Relaxed structures: KLaHf2O6

Hydrostatic pressure was applied to KLaHf2O6. The atoms and the lattice relaxed at each pressure.

KLaHf2O6 (P4/mmm), at 1.5 GPa, relaxed in PBEsol (VASP):
{"group": "P4/mmm", "cell": {"a": 4.052, "c": 8.202}, "sites": [["Hf", "2h", 0.5, 0.5, 0.2475], ["K", "1a", 0, 0, 0], ["La", "1b", 0, 0, 0.5], ["O", "1c", 0.5, 0.5, 0], ["O", "1d", 0.5, 0.5, 0.5], ["O", "4i", 0, 0.5, 0.2825]]}

KLaHf2O6 (P4/mmm), at 3 GPa, relaxed in PBEsol (VASP):
{"group": "P4/mmm", "cell": {"a": 4.04, "c": 8.184}, "sites": [["Hf", "2h", 0.5, 0.5, 0.2473], ["K", "1a", 0, 0, 0], ["La", "1b", 0, 0, 0.5], ["O", "1c", 0.5, 0.5, 0], ["O", "1d", 0.5, 0.5, 0.5], ["O", "4i", 0, 0.5, 0.2825]]}

KLaHf2O6 (P4/mmm), at 6 GPa, relaxed in PBEsol (VASP):
{"group": "P4/mmm", "cell": {"a": 4.018, "c": 8.15}, "sites": [["Hf", "2h", 0.5, 0.5, 0.2469], ["K", "1a", 0, 0, 0], ["La", "1b", 0, 0, 0.5], ["O", "1c", 0.5, 0.5, 0], ["O", "1d", 0.5, 0.5, 0.5], ["O", "4i", 0, 0.5, 0.2825]]}
